Relaxed structures: ScP

Films of ScP with (001) faces were cut to different thicknesses. Each has the bulk's composition, and bare surfaces. The in-plane lattice was held at the bulk's, and all atoms relaxed.

The (001) surface of ScP (Fm-3m), 8.0 Å film, relaxed in PBE (ABINIT):
6
Lattice="3.7569 0 0 0 3.7569 0 0 0 18.3155" pbc="T T F"
P 0 0 6.436
Sc 1.878 1.878 6.591
Sc 0 0 9.158
P 1.878 1.878 9.158
Sc 1.878 1.878 11.724
P 0 0 11.879

The (001) surface of ScP (Fm-3m), 8.0 Å film, relaxed in LDA (GPAW):
6
Lattice="3.6772 0 0 0 3.6772 0 0 0 18.3155" pbc="T T F"
P 0 0 6.491
Sc 1.839 1.839 6.634
Sc 0 0 9.158
P 1.839 1.839 9.158
Sc 1.839 1.839 11.681
P 0 0 11.824

The (001) surface of ScP (Fm-3m), 10.6 Å film, relaxed in PBE (ABINIT):
8
Lattice="3.7569 0 0 0 3.7569 0 0 0 20.9732" pbc="T T F"
P 0 0 6.42
Sc 1.878 1.878 6.607
Sc 0 0 9.134
P 1.878 1.878 9.182
P 0 0 11.791
Sc 1.878 1.878 11.839
Sc 0 0 14.366
P 1.878 1.878 14.553

The (001) surface of ScP (Fm-3m), 13.3 Å film, relaxed in PBE (ABINIT):
10
Lattice="3.7569 0 0 0 3.7569 0 0 0 23.631" pbc="T T F"
P 0 0 6.423
Sc 1.878 1.878 6.601
Sc 0 0 9.148
P 1.878 1.878 9.169
P 0 0 11.815
Sc 1.878 1.878 11.815
Sc 0 0 14.483
P 1.878 1.878 14.462
Sc 1.878 1.878 17.03
P 0 0 17.208

The (001) surface of ScP (Fm-3m), 13.3 Å film, relaxed in LDA (GPAW):
10
Lattice="3.6772 0 0 0 3.6772 0 0 0 23.631" pbc="T T F"
P 0 0 6.535
Sc 1.839 1.839 6.697
Sc 0 0 9.209
P 1.839 1.839 9.222
P 0 0 11.815
Sc 1.839 1.839 11.815
Sc 0 0 14.422
P 1.839 1.839 14.409
Sc 1.839 1.839 16.934
P 0 0 17.096

The (001) surface of ScP (Fm-3m), 15.9 Å film, relaxed in PBE (ABINIT):
12
Lattice="3.7569 0 0 0 3.7569 0 0 0 26.2887" pbc="T T F"
P 0 0 6.419
Sc 1.878 1.878 6.597
Sc 0 0 9.143
P 1.878 1.878 9.169
P 0 0 11.803
Sc 1.878 1.878 11.826
Sc 0 0 14.463
P 1.878 1.878 14.485
P 0 0 17.12
Sc 1.878 1.878 17.146
Sc 0 0 19.692
P 1.878 1.878 19.87
